Relaxed structures: Ga3Al3AsSb5

In Ga3Al3AsSb5, one Ga atom in 6 (site 1 of 3) was replaced by Zn, In or Sn. All runs used one cell of 24 atoms, in which the atoms and the lattice relaxed.

Ga3Al3AsSb5 (Pm), relaxed in r2SCAN (VASP):
{"group": "Pm", "cell": {"a": 7.449, "b": 4.298, "c": 10.515, "beta": 90.05}, "sites": [["Al", "1a", 0.3322, 0, 0.6814], ["Al", "1a", 0.6652, 0, 0.3299], ["Al", "1b", 0.4851, 0.5, 0.9904], ["As", "1a", 0.3335, 0, 0.9174], ["Ga", "1a", 0.0139, 0, 0.9959], ["Ga", "1b", 0.1687, 0.5, 0.337], ["Ga", "1b", 0.834, 0.5, 0.6657], ["Sb", "1a", 0.0041, 0, 0.2493], ["Sb", "1a", 0.6635, 0, 0.5841], ["Sb", "1b", 0.1691, 0.5, 0.5889], ["Sb", "1b", 0.4964, 0.5, 0.2437], ["Sb", "1b", 0.8342, 0.5, 0.9163]]}

Ga3Al3AsSb5 (Pm), relaxed in SOGGA (VASP):
{"group": "Pm", "cell": {"a": 7.405, "b": 4.274, "c": 10.447, "beta": 90.06}, "sites": [["Al", "1a", 0.3322, 0, 0.6814], ["Al", "1a", 0.6655, 0, 0.3299], ["Al", "1b", 0.4852, 0.5, 0.9899], ["As", "1a", 0.3326, 0, 0.9181], ["Ga", "1a", 0.0136, 0, 0.996], ["Ga", "1b", 0.1685, 0.5, 0.3368], ["Ga", "1b", 0.8343, 0.5, 0.6657], ["Sb", "1a", 0.0046, 0, 0.249], ["Sb", "1a", 0.664, 0, 0.5846], ["Sb", "1b", 0.1689, 0.5, 0.5883], ["Sb", "1b", 0.4959, 0.5, 0.2437], ["Sb", "1b", 0.8347, 0.5, 0.9165]]}

Zn substituting for Ga (site 1 of 3) in Ga3Al3AsSb5 (Pm), 1 in 6, relaxed in r2SCAN (VASP):
24
Lattice="-7.479 4.243 0.0147 7.479 4.243 -0.0147 0.0207 4.243 -10.5638" pbc="T T T"
Zn -7.269 8.486 -10.509
Ga 0.114 8.486 -10.51
Al 3.654 6.341 -10.448
Al -3.825 6.388 -10.433
Sb -1.231 6.316 -9.688
As -4.956 8.486 -9.673
As 2.503 8.486 -9.7
Sb -1.231 10.656 -9.688
Al -4.957 8.486 -7.222
Al 2.497 8.486 -7.221
Ga -1.226 6.372 -7.073
Ga -1.226 10.6 -7.073
Sb -2.511 4.243 -6.157
Sb -6.21 6.374 -6.208
Sb 1.269 6.355 -6.223
Sb -2.512 8.486 -6.143
Ga -6.218 6.34 -3.564
Ga 1.261 6.389 -3.579
Al -2.501 4.243 -3.479
Al 5.001 4.243 -3.493
Sb 0.031 4.243 -2.618
Sb -3.781 6.369 -2.551
Sb 3.698 6.361 -2.566
Sb 0.022 8.486 -2.579

Zn substituting for Ga (site 1 of 3) in Ga3Al3AsSb5 (Pm), 1 in 6, relaxed in PBEsol (VASP):
24
Lattice="-7.4629 4.2265 0.0158 7.4629 4.2265 -0.0158 0.0223 4.2265 -10.536" pbc="T T T"
Zn -7.255 8.453 -10.479
Ga 0.109 8.453 -10.482
Al 3.652 6.318 -10.418
Al -3.811 6.361 -10.403
Sb -1.221 6.283 -9.667
As -4.954 8.453 -9.655
As 2.492 8.453 -9.681
Sb -1.221 10.623 -9.667
Al -4.945 8.453 -7.203
Al 2.496 8.453 -7.203
Ga -1.221 6.349 -7.058
Ga -1.221 10.557 -7.058
Sb -6.199 6.349 -6.186
Sb 1.263 6.33 -6.202
Sb -2.502 4.227 -6.143
Sb -2.506 8.453 -6.128
Ga -6.204 6.314 -3.553
Ga 1.259 6.365 -3.569
Al -2.492 4.227 -3.47
Al 4.996 4.227 -3.485
Sb 0.034 4.227 -2.607
Sb 3.687 6.335 -2.557
Sb 0.024 8.453 -2.56
Sb -3.776 6.345 -2.542

Zn substituting for Ga (site 1 of 3) in Ga3Al3AsSb5 (Pm), 1 in 6, relaxed in SOGGA (VASP):
24
Lattice="-7.4359 4.2108 0.0151 7.4359 4.2108 -0.0151 0.0213 4.2108 -10.5014" pbc="T T T"
Al -3.797 6.336 -10.366
Al 3.639 6.296 -10.381
Zn -7.227 8.422 -10.443
Ga 0.106 8.422 -10.446
As 2.478 8.422 -9.653
Sb -1.215 6.258 -9.638
As -4.937 8.422 -9.626
Sb -1.215 10.586 -9.638
Al -4.926 8.422 -7.182
Al 2.487 8.422 -7.182
Ga -1.217 6.326 -7.037
Ga -1.217 10.518 -7.037
Sb -6.179 6.326 -6.165
Sb 1.257 6.307 -6.18
Sb -2.492 4.211 -6.124
Sb -2.495 8.422 -6.108
Ga 1.252 6.342 -3.558
Al -2.483 4.211 -3.459
Al 4.978 4.211 -3.472
Ga -6.184 6.291 -3.543
Sb 0.034 4.211 -2.596
Sb -3.767 6.322 -2.532
Sb 3.669 6.311 -2.547
Sb 0.026 8.422 -2.548

In substituting for Ga (site 1 of 3) in Ga3Al3AsSb5 (Pm), 1 in 6, relaxed in r2SCAN (VASP):
24
Lattice="-7.4901 4.3224 -0.0047 7.4901 4.3224 0.0047 -0.0066 4.3224 -10.5708" pbc="T T T"
Al 3.632 6.483 -10.465
In -7.389 8.645 -10.545
Ga 0.092 8.645 -10.524
Al 3.632 10.806 -10.465
As -4.888 8.645 -9.672
As 2.489 8.645 -9.696
Sb -1.297 6.559 -9.64
Sb -1.297 10.731 -9.64
Al -4.984 8.645 -7.209
Al 2.484 8.645 -7.202
Ga -1.258 6.499 -7.003
Ga 6.233 6.468 -6.998
Sb -6.221 6.494 -6.252
Sb -2.526 4.322 -6.173
Sb 1.269 6.473 -6.248
Sb -2.539 8.645 -6.138
Ga -6.218 6.504 -3.597
Ga 1.272 6.463 -3.592
Al -2.514 4.322 -3.488
Al 4.959 4.322 -3.476
Sb 0.03 8.645 -2.77
Sb 0.025 4.322 -2.636
Sb -3.778 6.48 -2.573
Sb 3.712 6.488 -2.568

In substituting for Ga (site 1 of 3) in Ga3Al3AsSb5 (Pm), 1 in 6, relaxed in PBEsol (VASP):
24
Lattice="-7.4698 4.3122 -0.0051 7.4698 4.3122 0.0051 -0.0072 4.3122 -10.5386" pbc="T T T"
In -7.37 8.624 -10.514
Ga 0.089 8.624 -10.495
Al 3.622 6.471 -10.432
Al 3.622 10.777 -10.432
As 2.476 8.624 -9.669
Sb -1.292 6.543 -9.612
As -4.877 8.624 -9.648
Sb -1.292 10.706 -9.612
Al -4.97 8.624 -7.185
Al 2.477 8.624 -7.177
Ga -1.253 6.483 -6.983
Ga 6.217 6.453 -6.978
Sb -2.516 4.312 -6.158
Sb -6.206 6.479 -6.23
Sb 1.264 6.457 -6.225
Sb -2.529 8.624 -6.121
Ga 1.267 6.447 -3.58
Ga -6.203 6.489 -3.585
Al -2.506 4.312 -3.478
Al 4.946 4.312 -3.462
Sb 0.033 8.624 -2.76
Sb 0.027 4.312 -2.626
Sb -3.771 6.463 -2.566
Sb 3.699 6.473 -2.561

In substituting for Ga (site 1 of 3) in Ga3Al3AsSb5 (Pm), 1 in 6, relaxed in SOGGA (VASP):
24
Lattice="-7.4438 4.2977 -0.0054 7.4438 4.2977 0.0054 -0.0076 4.2977 -10.501" pbc="T T T"
In -7.343 8.595 -10.477
Ga 0.088 8.595 -10.457
Al 3.608 6.452 -10.392
Al 3.608 10.739 -10.392
Sb -1.287 6.522 -9.577
As -4.86 8.595 -9.618
As 2.463 8.595 -9.637
Sb -1.287 10.669 -9.577
Al -4.954 8.595 -7.163
Al 2.468 8.595 -7.152
Ga 6.195 6.431 -6.951
Ga -1.249 6.462 -6.957
Sb 1.258 6.435 -6.201
Sb -6.186 6.458 -6.207
Sb -2.506 4.298 -6.139
Sb -2.52 8.595 -6.099
Ga 1.262 6.424 -3.568
Ga -6.181 6.469 -3.573
Al -2.497 4.298 -3.467
Al 4.929 4.298 -3.447
Sb 0.036 8.595 -2.752
Sb 0.028 4.298 -2.615
Sb -3.76 6.441 -2.556
Sb 3.684 6.452 -2.55

Sn substituting for Ga (site 1 of 3) in Ga3Al3AsSb5 (Pm), 1 in 6, relaxed in r2SCAN (VASP):
24
Lattice="-7.5338 4.3355 -0.0192 7.5338 4.3355 0.0192 -0.0271 4.3355 -10.5727" pbc="T T T"
Ga 0.101 8.671 -10.557
Al 3.617 6.522 -10.463
Sn -7.455 8.671 -10.521
Al 3.617 10.82 -10.463
As -4.877 8.671 -9.661
As 2.488 8.671 -9.7
Sb -1.364 6.632 -9.648
Sb -1.364 10.71 -9.648
Al -5.004 8.671 -7.193
Al 2.492 8.671 -7.208
Ga -1.268 6.51 -7.001
Ga 6.266 6.497 -6.982
Sb -6.265 6.509 -6.273
Sb 1.269 6.498 -6.253
Sb -2.558 4.335 -6.189
Sb -2.545 8.671 -6.142
Ga -6.258 6.531 -3.607
Ga 1.276 6.476 -3.588
Al -2.539 4.335 -3.499
Al 4.965 4.335 -3.453
Sb 0.009 8.671 -2.778
Sb 0.006 4.335 -2.658
Sb -3.809 6.493 -2.582
Sb 3.725 6.514 -2.563

Sn substituting for Ga (site 1 of 3) in Ga3Al3AsSb5 (Pm), 1 in 6, relaxed in PBEsol (VASP):
24
Lattice="-7.5108 4.3265 -0.0165 7.5108 4.3265 0.0165 -0.0233 4.3265 -10.5438" pbc="T T T"
Sn -7.436 8.653 -10.482
Ga 0.111 8.653 -10.533
Al 3.606 6.511 -10.44
Al 3.606 10.795 -10.44
As 2.482 8.653 -9.676
Sb -1.355 6.628 -9.622
As -4.865 8.653 -9.637
Sb -1.355 10.678 -9.622
Al -4.987 8.653 -7.166
Al 2.488 8.653 -7.185
Ga -1.26 6.497 -6.984
Ga 6.25 6.482 -6.967
Sb -2.543 4.327 -6.177
Sb -6.245 6.494 -6.249
Sb 1.266 6.485 -6.233
Sb -2.529 8.653 -6.124
Ga -6.24 6.518 -3.594
Ga 1.271 6.462 -3.577
Al -2.529 4.327 -3.492
Al 4.954 4.327 -3.441
Sb 0.017 8.653 -2.762
Sb 0.009 4.327 -2.65
Sb -3.799 6.478 -2.577
Sb 3.712 6.502 -2.56

Sn substituting for Ga (site 1 of 3) in Ga3Al3AsSb5 (Pm), 1 in 6, relaxed in SOGGA (VASP):
24
Lattice="-7.4847 4.3112 -0.0208 7.4847 4.3112 0.0208 -0.0294 4.3112 -10.4922" pbc="T T T"
Ga 0.108 8.622 -10.483
Al 3.584 6.49 -10.383
Sn -7.414 8.622 -10.425
Al 3.584 10.755 -10.383
Sb -1.359 6.609 -9.58
As -4.851 8.622 -9.595
As 2.464 8.622 -9.632
Sb -1.359 10.636 -9.58
Al 2.477 8.622 -7.151
Al -4.97 8.622 -7.133
Ga -1.258 6.474 -6.953
Ga 6.226 6.459 -6.932
Sb -2.535 4.311 -6.153
Sb -6.227 6.471 -6.222
Sb 1.257 6.463 -6.201
Sb -2.52 8.622 -6.096
Ga 1.263 6.44 -3.559
Ga -6.221 6.494 -3.579
Al -2.522 4.311 -3.477
Al 4.936 4.311 -3.416
Sb 0.017 8.622 -2.742
Sb 0.008 4.311 -2.638
Sb -3.791 6.454 -2.566
Sb 3.694 6.48 -2.545
